Computed properties of Y3Sc4InN8 (Pmmm)

The starting structure is that of ScN (Fm-3m), with 3/8 of the Sc replaced by Y and 1/8 of the Sc replaced by In in one ordered arrangement.

PBEsol: plane-wave DFT, gave the structure
HSE06: hybrid DFT, at the PBEsol geometry
PET-OMat-S: machine-learned potential, relaxed for itself

Computing times, on virtual CPUs of a shared Intel Xeon (Granite Rapids) server
Method | k-points | One run
PBEsol | 8×4×3 | 77 s on 1 CPU
r2SCAN+D3(BJ) | 8×4×3 | 61 s on 1 CPU
HSE06 | 5×2×2 | 3.2 min on 2 CPUs
PET-OMat-S | n/a | under 1 s on 1 CPU
One run is the wall time to compute the 16-atom cell from scratch, at fixed geometry with those k-points, plus any analysis of its bands, orbitals and charges, which differs between methods.

Property | PBEsol | HSE06 | PET-OMat-S
Band gap (eV) | 0.18 | 1.24 | n/a
Formation energy (eV/atom) | −1.621 | n/a | −1.551
Volume per atom (Å³) | 12.60 | n/a | 12.99
Bulk modulus (GPa) | 189 | n/a | 165
Shear modulus (GPa) | 129 | n/a | 117
Highest TO phonon at Γ (cm⁻¹) | 653 | n/a | 634

The PBEsol gap is so narrow that the bands may be crossed or inverted.

At 0 K, PBEsol finds it unstable, with imaginary vibration at the zone centre (down to 93i cm⁻¹), though r2SCAN+D3(BJ) in a DFT program finds no imaginary vibration at the zone centre.

data_Y3Sc4InN8
_symmetry_space_group_name_H-M 'Pmmm'
_symmetry_Int_Tables_number 47
_cell_length_a 3.299
_cell_length_b 6.557
_cell_length_c 9.316
_cell_angle_alpha 90
_cell_angle_beta 90
_cell_angle_gamma 90
loop_
_atom_site_label
_atom_site_fract_x
_atom_site_fract_y
_atom_site_fract_z
N1 0 0.2516 0.5
N2 0.5 0 0.2514
N3 0.5 0.5 0.25
N4 0 0.2502 0
Sc1 0 0.2526 0.2527
Y1 0.5 0 0.5
Y2 0.5 0 0
Y3 0.5 0.5 0
In1 0.5 0.5 0.5

Y has 6 N at 2.32 to 2.34 Å; Sc has 6 N at 2.30 to 2.35 Å; In has 6 N at 2.32 to 2.33 Å.